Relaxed structures: Fe2PtPd

In Fe2PtPd, the spins of the Fe atoms were started parallel, alternating in sign from one plane of Fe to the next, or absent. The atoms, the lattice and the sizes of the moments relaxed in each state.

Fe2PtPd (P4/mmm), spins ferromagnetic, relaxed in PBEsol (VASP):
{"group": "P4/mmm", "cell": {"a": 3.787, "c": 3.705}, "sites": [["Fe", "2f", 0, 0.5, 0], ["Pd", "1d", 0.5, 0.5, 0.5], ["Pt", "1b", 0, 0, 0.5]]}

Fe2PtPd (P4/mmm), spins alternating (001) planes, relaxed in PBEsol (VASP):
{"group": "P4/mmm", "cell": {"a": 3.82, "c": 3.629}, "sites": [["Fe", "2f", 0, 0.5, 0], ["Pd", "1d", 0.5, 0.5, 0.5], ["Pt", "1b", 0, 0, 0.5]]}

Fe2PtPd (P4/mmm), spins alternating (100) planes, relaxed in PBEsol (VASP):
{"group": "P4/mmm", "cell": {"a": 3.877, "c": 3.528}, "sites": [["Fe", "2f", 0, 0.5, 0], ["Pd", "1d", 0.5, 0.5, 0.5], ["Pt", "1b", 0, 0, 0.5]]}

Fe2PtPd (started in P4/mmm), spins alternating (110) planes, relaxed in PBEsol (VASP):
{"group": "Cmmm", "cell": {"a": 5.378, "b": 5.397, "c": 3.641}, "sites": [["Fe", "4e", 0.25, 0.25, 0], ["Pd", "2c", 0, 0.5, 0.5], ["Pt", "2d", 0, 0, 0.5]]}

Fe2PtPd (P4/mmm), no spin, relaxed in PBEsol (VASP):
{"group": "P4/mmm", "cell": {"a": 3.696, "c": 3.628}, "sites": [["Fe", "2f", 0, 0.5, 0], ["Pd", "1d", 0.5, 0.5, 0.5], ["Pt", "1b", 0, 0, 0.5]]}
